Relaxed structures: Zr2CuAs4

One point defect at a time was put into Zr2CuAs4: Cu vacancy; Zr vacancy; As-on-Zr antisite. The perfect cell has 28 atoms. Its lattice was held, and the atoms relaxed.

A neutral Cu vacancy in Zr2CuAs4 (P-4m2), 28-atom cell, relaxed in r2SCAN:
{"group": "I-4m2", "cell": {"a": 7.518, "c": 18.363}, "sites": [["As", "2c", 0, 0.5, 0.25], ["As", "2d", 0, 0.5, 0.75], ["As", "4e", 0, 0, 0.25], ["As", "8h", 0.2495, 0.2505, 0.25], ["As", "8i", 0, 0.247, 0.4228], ["As", "8i", 0, 0.2491, 0.9193], ["Cu", "2a", 0, 0, 0], ["Cu", "4f", 0, 0.5, 0.5008], ["Zr", "8i", 0, 0.2486, 0.6309], ["Zr", "8i", 0, 0.256, 0.1329]]}

A neutral Cu vacancy in Zr2CuAs4 (P-4m2), 28-atom cell, relaxed in PBEsol:
{"group": "I-4m2", "cell": {"a": 7.49, "c": 17.948}, "sites": [["As", "2c", 0, 0.5, 0.25], ["As", "2d", 0, 0.5, 0.75], ["As", "4e", 0, 0, 0.2502], ["As", "8h", 0.2491, 0.2509, 0.75], ["As", "8i", 0, 0.2429, 0.9256], ["As", "8i", 0, 0.2484, 0.419], ["Cu", "2b", 0, 0, 0.5], ["Cu", "4f", 0, 0.5, 0.001], ["Zr", "8i", 0, 0.2484, 0.1295], ["Zr", "8i", 0, 0.2562, 0.6312]]}

A neutral Zr vacancy in Zr2CuAs4 (P-4m2), 28-atom cell, relaxed in r2SCAN:
27
Lattice="0 7.5175 0 -7.5175 0 0 3.7588 3.7588 9.1814" pbc="T T T"
Cu 0 3.744 0.076
Cu 0 7.533 0.076
As -5.604 3.758 1.469
As -1.914 3.758 1.469
As -5.604 7.519 1.469
As -1.914 7.519 1.469
Zr -3.759 1.879 2.415
Zr -3.759 5.638 2.373
Zr 0 5.638 2.403
As 0 3.707 4.537
As 0 7.569 4.537
As -1.846 1.879 4.551
As 1.846 1.879 4.551
As -3.759 3.742 4.616
As -1.866 5.638 4.605
As 1.866 5.638 4.605
As -3.759 7.534 4.616
Zr -1.886 3.757 6.758
Zr 1.886 3.757 6.758
Zr -1.886 7.519 6.758
Zr 1.886 7.519 6.758
As 0 5.638 7.732
As 0 9.397 7.671
As -3.759 5.638 7.759
As -3.759 9.397 7.758
Cu 0 7.56 9.16
Cu 0 11.234 9.16

A neutral Zr vacancy in Zr2CuAs4 (P-4m2), 28-atom cell, relaxed in PBEsol:
27
Lattice="0 7.4905 0 -7.4905 0 0 3.7452 3.7452 8.9738" pbc="T T T"
Cu 0 3.73 0.058
Cu 0 7.505 0.058
As -5.603 3.726 1.456
As -1.888 3.726 1.456
As -5.603 7.51 1.456
As -1.888 7.51 1.456
Zr -3.745 1.873 2.337
Zr -3.745 5.618 2.31
Zr 0 5.618 2.33
As -1.842 1.873 4.436
As 1.842 1.873 4.436
As 0 3.693 4.423
As 0 7.542 4.423
As -3.745 3.728 4.505
As -1.855 5.618 4.496
As 1.855 5.618 4.496
As -3.745 7.508 4.505
Zr -1.879 3.743 6.621
Zr 1.879 3.743 6.621
Zr -1.879 7.492 6.621
Zr 1.879 7.492 6.621
As 0 9.363 7.505
As -3.745 5.618 7.568
As 0 5.618 7.557
As -3.745 9.363 7.574
Cu 0 7.527 8.968
Cu 0 11.199 8.968

A neutral As-on-Zr antisite in Zr2CuAs4 (P-4m2), 28-atom cell, relaxed in r2SCAN:
28
Lattice="0 7.5175 0 -7.5175 0 0 3.7588 3.7588 9.1814" pbc="T T T"
Cu -3.759 3.78 0.008
Cu 0 3.785 0.024
Cu -3.759 7.496 0.008
Cu 0 7.491 0.024
As -5.597 3.804 1.501
As -1.921 3.804 1.501
As -5.597 7.472 1.501
As -1.921 7.472 1.501
As 0 1.879 1.621
Zr -3.759 1.879 2.501
Zr -3.759 5.638 2.511
Zr 0 5.638 2.512
As 0 3.706 4.584
As 0 7.57 4.584
As -1.851 9.397 4.604
As 1.851 9.397 4.604
As -3.759 3.742 4.666
As -1.863 5.638 4.662
As 1.863 5.638 4.662
As -3.759 7.534 4.666
Zr -1.858 3.745 6.77
Zr 1.858 3.745 6.77
Zr -1.858 7.531 6.77
Zr 1.858 7.531 6.77
As -3.759 5.638 7.687
As 0 5.638 7.742
As -3.759 9.397 7.727
As 0 9.397 7.696

A neutral As-on-Zr antisite in Zr2CuAs4 (P-4m2), 28-atom cell, relaxed in PBEsol:
28
Lattice="0 7.4905 0 -7.4905 0 0 3.7452 3.7452 8.9738" pbc="T T T"
Cu -3.745 3.759 0.015
Cu 0 3.773 0.018
Cu -3.745 7.477 0.015
Cu 0 7.463 0.018
As -5.588 3.784 1.477
As -1.903 3.784 1.477
As -5.588 7.452 1.477
As -1.903 7.452 1.477
As 0 1.873 1.638
Zr -3.745 1.873 2.409
Zr -3.745 5.618 2.432
Zr 0 5.618 2.426
As 0 3.69 4.465
As 0 7.545 4.465
As -1.851 9.363 4.489
As 1.851 9.363 4.489
As -3.745 3.73 4.555
As -1.852 5.618 4.553
As 1.852 5.618 4.553
As -3.745 7.506 4.555
Zr -1.854 3.731 6.64
Zr 1.854 3.731 6.64
Zr -1.854 7.505 6.64
Zr 1.854 7.505 6.64
As -3.745 5.618 7.505
As -3.745 9.363 7.533
As 0 9.363 7.526
As 0 5.618 7.556
